Relaxed structures: AlB3N4

In AlB3N4, every Al atom was replaced by Sc, In or Sb. Each began in the structure of AlB3N4, and the atoms and the lattice relaxed within its symmetry.

AlB3N4 (Cm), relaxed in rev-vdW-DF2 (VASP):
{"group": "Cm", "cell": {"a": 5.821, "b": 2.603, "c": 9.18, "beta": 100.42}, "sites": [["Al", "2a", 0.4166, 0.5, 0.4845], ["B", "2a", 0.0073, 0, 0.0007], ["B", "2a", 0.0478, 0.5, 0.2409], ["B", "2a", 0.4656, 0, 0.7624], ["N", "2a", 0.0363, 0, 0.1632], ["N", "2a", 0.0823, 0.5, 0.4045], ["N", "2a", 0.4539, 0.5, 0.6865], ["N", "2a", 0.4957, 0, 0.9249]]}

ScB3N4 (Cm), relaxed in rev-vdW-DF2 (VASP):
{"group": "Cm", "cell": {"a": 6.1, "b": 2.621, "c": 9.046, "beta": 90.28}, "sites": [["B", "2a", 0.0308, 0, 0.9994], ["B", "2a", 0.089, 0.5, 0.7648], ["B", "2a", 0.4877, 0, 0.2372], ["N", "2a", 0.0009, 0, 0.1573], ["N", "2a", 0.048, 0.5, 0.9217], ["N", "2a", 0.1135, 0, 0.6839], ["N", "2a", 0.4672, 0, 0.3953], ["Sc", "2a", 0.2683, 0.5, 0.508]]}

ScB3N4 (Cm), relaxed in r2SCAN+rVV10 (VASP):
{"group": "Cm", "cell": {"a": 6.101, "b": 2.616, "c": 9.022, "beta": 90.23}, "sites": [["B", "2a", 0.0303, 0, 0.9995], ["B", "2a", 0.088, 0.5, 0.765], ["B", "2a", 0.4881, 0, 0.2372], ["N", "2a", 0.0007, 0, 0.1573], ["N", "2a", 0.047, 0.5, 0.9218], ["N", "2a", 0.1118, 0, 0.6838], ["N", "2a", 0.4686, 0, 0.3953], ["Sc", "2a", 0.271, 0.5, 0.5078]]}

InB3N4 (Cm), relaxed in rev-vdW-DF2 (VASP):
{"group": "Cm", "cell": {"a": 6.589, "b": 2.639, "c": 9.706, "beta": 103.68}, "sites": [["B", "2a", 0.0006, 0, 0.0015], ["B", "2a", 0.0495, 0.5, 0.2309], ["B", "2a", 0.4629, 0, 0.7746], ["In", "2a", 0.4236, 0.5, 0.4855], ["N", "2a", 0.0318, 0, 0.1557], ["N", "2a", 0.0963, 0.5, 0.3857], ["N", "2a", 0.4526, 0.5, 0.7047], ["N", "2a", 0.4881, 0, 0.9289]]}

InB3N4 (Cm), relaxed in r2SCAN+rVV10 (VASP):
{"group": "Cm", "cell": {"a": 6.555, "b": 2.631, "c": 9.67, "beta": 104.06}, "sites": [["B", "2a", 0.0496, 0.5, 0.2312], ["B", "2a", 0.4622, 0, 0.7744], ["B", "2a", 0.4997, 0.5, 0.0015], ["In", "2a", 0.4261, 0.5, 0.4855], ["N", "2a", 0.0312, 0, 0.1559], ["N", "2a", 0.0976, 0.5, 0.3863], ["N", "2a", 0.4518, 0.5, 0.7039], ["N", "2a", 0.487, 0, 0.9287]]}

SbB3N4 (Cm), relaxed in r2SCAN+rVV10 (VASP):
{"group": "Cm", "cell": {"a": 7.828, "b": 2.641, "c": 9.196, "beta": 99.5}, "sites": [["B", "2a", 0.0391, 0, 0.0046], ["B", "2a", 0.0398, 0.5, 0.771], ["B", "2a", 0.4918, 0, 0.228], ["N", "2a", 0.0204, 0.5, 0.6126], ["N", "2a", 0.0302, 0.5, 0.0788], ["N", "2a", 0.0481, 0, 0.8487], ["N", "2a", 0.4744, 0.5, 0.2982], ["Sb", "2a", 0.3617, 0.5, 0.4905]]}

SbB3N4 (Cm), held on the lattice of AlB3N4, relaxed in rev-vdW-DF2 (VASP):
{"group": "Cm", "cell": {"a": 5.82, "b": 2.603, "c": 9.18, "beta": 100.41}, "sites": [["B", "2a", 0.0399, 0, 0.0016], ["B", "2a", 0.0653, 0.5, 0.7789], ["B", "2a", 0.4857, 0, 0.22], ["N", "2a", 0.006, 0, 0.1506], ["N", "2a", 0.0597, 0.5, 0.9328], ["N", "2a", 0.066, 0, 0.7066], ["N", "2a", 0.4716, 0, 0.372], ["Sb", "2a", 0.3112, 0.5, 0.5052]]}

SbB3N4 (Cm), held on the lattice of AlB3N4, relaxed in r2SCAN+rVV10 (VASP):
{"group": "Cm", "cell": {"a": 5.798, "b": 2.594, "c": 9.132, "beta": 100.14}, "sites": [["B", "2a", 0.0422, 0, 0.0018], ["B", "2a", 0.0606, 0.5, 0.7783], ["B", "2a", 0.489, 0, 0.2206], ["N", "2a", 0.0083, 0, 0.1511], ["N", "2a", 0.0576, 0, 0.7055], ["N", "2a", 0.0611, 0.5, 0.9329], ["N", "2a", 0.4747, 0, 0.3728], ["Sb", "2a", 0.3119, 0.5, 0.5045]]}
